Relaxed structures: Cs2InSbBr6

Biaxial strain was applied to Cs2InSbBr6 in the (111) plane. Positive strain is tensile. Indices refer to the conventional cell of the ordered crystal (Fm-3m). The atoms and the rest of the lattice relaxed, so that the only stress is the imposed one.

Cs2InSbBr6 (Fm-3m), unstable to distortion according to a learned potential, relaxed in PBEsol (VASP):
{"group": "Fm-3m", "cell": {"a": 11.504}, "sites": [["Br", "24e", 0, 0, 0.2431], ["Cs", "8c", 0.25, 0.25, 0.25], ["In", "4b", 0, 0, 0.5], ["Sb", "4a", 0, 0, 0]]}

Cs2InSbBr6 (Fm-3m), -1% biaxial strain in the (111) plane, relaxed in PBEsol (VASP):
{"group": "R-3m", "cell": {"a": 8.053, "c": 20.213}, "sites": [["Br", "18h", 0.0079, 0.5039, 0.7473], ["Cs", "6c", 0, 0, 0.2511], ["In", "3b", 0, 0, 0.5], ["Sb", "3a", 0, 0, 0]]}

Cs2InSbBr6 (Fm-3m), -2% biaxial strain in the (111) plane, relaxed in PBEsol (VASP):
{"group": "R-3m", "cell": {"a": 7.972, "c": 20.57}, "sites": [["Br", "18h", 0.0055, 0.5027, 0.7461], ["Cs", "6c", 0, 0, 0.2566], ["In", "3b", 0, 0, 0.5], ["Sb", "3a", 0, 0, 0]]}

Cs2InSbBr6 (Fm-3m), -3% biaxial strain in the (111) plane, relaxed in PBEsol (VASP):
{"group": "R-3m", "cell": {"a": 7.891, "c": 20.963}, "sites": [["Br", "18h", 0.0034, 0.5017, 0.7451], ["Cs", "6c", 0, 0, 0.2612], ["In", "3b", 0, 0, 0.5], ["Sb", "3a", 0, 0, 0]]}

Cs2InSbBr6 (Fm-3m), -3% biaxial strain in the (111) plane, other dimensions held, relaxed in PBEsol (VASP):
{"group": "R-3m", "cell": {"a": 7.891, "c": 19.926}, "sites": [["Br", "18h", 0.005, 0.5025, 0.748], ["Cs", "6c", 0, 0, 0.2501], ["In", "3b", 0, 0, 0.5], ["Sb", "3a", 0, 0, 0]]}
